SnCo3O4 (P3m1)

This crystal was derived from MgZn3O4 (P3m1; itself made from ZnO by substitution) by replacing Mg by Sn, then replacing Zn by Co.

VASP relaxed the cell in PBEsol, with PBE PAW potentials (O, Co, Sn_d), a 520 eV cutoff, Gaussian smearing of 0.1 eV. A copy was also relaxed with the machine-learned potential PET-OMat-S.

Computing times, on virtual CPUs of a shared server
Method | k-points | One run
PBEsol (VASP) | 14×14×4 | 4.5 min on 4 CPUs
PET-OMat-S | n/a | under 1 s on 1 CPU
One run is the wall time to compute the 8-atom cell from scratch, at fixed geometry with those k-points, plus any analysis of its bands, orbitals and charges, which differs between methods.

A machine-learned potential finds that this structure, once disturbed, distorts and gains at least 21 meV per atom. The density of states is a broadened average over interpolated bands, and can be 20% or more from the value at the Fermi level itself. PBEsol often misses the gap of magnetic compounds like this one. The spins were started parallel, and another order may lie lower.

The crystal is trigonal (P3m1). Its primitive cell in JSON:
{"lattice_angstrom": [[3.1476, 0.0, 0.0], [-1.5738, 2.7259, 0.0], [0.0, 0.0, 11.6125]], "species": ["O", "O", "O", "O", "Sn", "Co", "Co", "Co"], "fractional": [[0.0, 0.0, 0.497], [0.6667, 0.3333, 0.1355], [0.0, 0.0, 0.9201], [0.6667, 0.3333, 0.7017], [0.0, 0.0, 0.2512], [0.6667, 0.3333, 0.9715], [0.0, 0.0, 0.7524], [0.6667, 0.3333, 0.5311]]}

Formation energy (eV/atom): PBEsol gives −0.732
Spin moment per atom (μB): PBEsol gives 0.97
Volume per atom (Å³): PBEsol gives 12.45, PET-OMat-S gives 13.73
Density of states at E_F (states/eV per atom): PBEsol gives 0.86

It has no band gap in PBEsol, and the states at the Fermi level are mainly Co d.

At 0 K, PET-OMat-S finds it unstable, with imaginary vibration at the zone centre (down to 72i cm⁻¹).